Relaxed structures: TaNbO5

Biaxial strain was applied to TaNbO5 in the (001) plane. Positive strain is tensile. Indices refer to the conventional cell of the ordered crystal (P21/m). The atoms and the rest of the lattice relaxed, so that the only stress is the imposed one.

TaNbO5 (P21/m), -0.8% biaxial strain in the (001) plane, relaxed in PBE (VASP):
{"group": "P2_1/m", "cell": {"a": 3.918, "b": 3.825, "c": 13.157, "beta": 90.1}, "sites": [["Nb", "2e", 0.0534, 0.75, 0.8956], ["O", "2e", 0.0022, 0.25, 0.935], ["O", "2e", 0.0025, 0.25, 0.5642], ["O", "2e", 0.0084, 0.75, 0.7509], ["O", "2e", 0.4875, 0.25, 0.1014], ["O", "2e", 0.4902, 0.25, 0.3965], ["Ta", "2e", 0.031, 0.75, 0.6055]]}

TaNbO5 (P21/m), +0.8% biaxial strain in the (001) plane, relaxed in PBE (VASP):
{"group": "P2_1/m", "cell": {"a": 3.982, "b": 3.886, "c": 12.983, "beta": 90.02}, "sites": [["Nb", "2e", 0.0638, 0.75, 0.8972], ["O", "2e", 0.0058, 0.25, 0.5655], ["O", "2e", 0.0062, 0.25, 0.9341], ["O", "2e", 0.0103, 0.75, 0.7508], ["O", "2e", 0.4874, 0.25, 0.3979], ["O", "2e", 0.4876, 0.25, 0.1006], ["Ta", "2e", 0.049, 0.75, 0.6038]]}

TaNbO5 (P21/m), +1.6% biaxial strain in the (001) plane, relaxed in PBE (VASP):
{"group": "P2_1/m", "cell": {"a": 4.013, "b": 3.917, "c": 12.901, "beta": 90.0}, "sites": [["Nb", "2e", 0.0681, 0.25, 0.1021], ["O", "2e", 0.0077, 0.75, 0.434], ["O", "2e", 0.0084, 0.75, 0.0663], ["O", "2e", 0.0109, 0.25, 0.2492], ["O", "2e", 0.4871, 0.75, 0.6015], ["O", "2e", 0.4881, 0.75, 0.8998], ["Ta", "2e", 0.0556, 0.25, 0.397]]}

TaNbO5 (P21/m), +1.6% biaxial strain in the (001) plane, other dimensions held, relaxed in PBE (VASP):
{"group": "P2_1/m", "cell": {"a": 4.013, "b": 3.917, "c": 13.068, "beta": 90.06}, "sites": [["Nb", "2e", 0.0632, 0.75, 0.897], ["O", "2e", 0.0061, 0.25, 0.5653], ["O", "2e", 0.0063, 0.25, 0.9343], ["O", "2e", 0.01, 0.75, 0.7506], ["O", "2e", 0.4907, 0.25, 0.3978], ["O", "2e", 0.4924, 0.25, 0.1009], ["Ta", "2e", 0.0509, 0.75, 0.6036]]}
